Triclinic Cu2C4N2H4IBr from first principles

Cu2C4N2H4IBr was modelled from CuC2NH2Br (P-1) by replacing 50% of the Br by I in an ordered pattern.

We optimised the atoms and lattice with plane-wave HSE06+D3 in VASP. For comparison we relaxed it with r2SCAN+D3(BJ) (our DFT code).

Computing times, on virtual CPUs of a shared AMD EPYC server
Method | k-points | One run
HSE06+D3 (VASP) | 3×2×2 | not given
r2SCAN+D3(BJ) (our DFT code) | 7×4×4 | 2.1 min on 1 CPU
r2SCAN+D4 (VASP) | 7×4×4 | not given
DD-RSH-CAM (VASP) | 4×3×2 | not given
One run is the wall time to compute the 14-atom cell from scratch, at fixed geometry with those k-points, plus any analysis of its bands, orbitals and charges, which differs between methods. One run of DD-RSH-CAM (VASP) leaves out the run for its permittivity. Semilocal runs correct the energies, forces and stresses of HSE06+D3 (VASP) for a coarse k-mesh, and a single run's time leaves them out.

Spin-orbit coupling is left out of the properties listed below, though the crystal holds I. The formation energy's elemental references include the Br2 molecule, diamond-cubic C and the I2 molecule. HSE06+D3 (VASP): In tests on layered crystals, this functional mostly had a layer's own lattice within 1%, but put the layers 2 to 3% too far apart. The HSE06+D3 k-mesh is coarse, which can put its gap about 0.1 eV off.

The crystal is triclinic (P1). Its primitive cell in POSCAR format:
Cu2C4N2H4IBr
1.0
0.6568 -4.0053 -0.1303
2.3373 1.0488 6.5767
-7.9895 0.2348 -0.0455
H C N Cu I Br
4 4 2 2 1 1
Direct
0.2242 0.7041 0.016
0.7762 0.2977 0.9842
0.3494 0.027 0.2907
0.6507 0.9744 0.7094
0.1231 0.837 0.0085
0.878 0.1651 0.9917
0.1936 0.0159 0.1604
0.8074 0.986 0.8396
0.0716 0.1807 0.1522
0.9306 0.8218 0.8476
0.1946 0.4516 0.373
0.8055 0.5548 0.6246
0.2668 0.3328 0.6554
0.7283 0.6511 0.3466

At 0 K, HSE06+D3 finds no imaginary vibration at the zone centre.

Property | HSE06+D3 | r2SCAN+D3(BJ)
Band gap (eV) | 2.02 | 0.95
Formation energy (eV/atom) | n/a | −0.139
Volume per atom (Å³) | 14.84 | 14.13

In HSE06+D3 the gap is indirect; the valence edge is mainly Cu d and I p. The hybrid DD-RSH-CAM in the program VASP disagrees on the band gap, giving 3.44 eV. BEEF-vdW in the program VASP disagrees on the volume per atom, giving 16.07 Å³.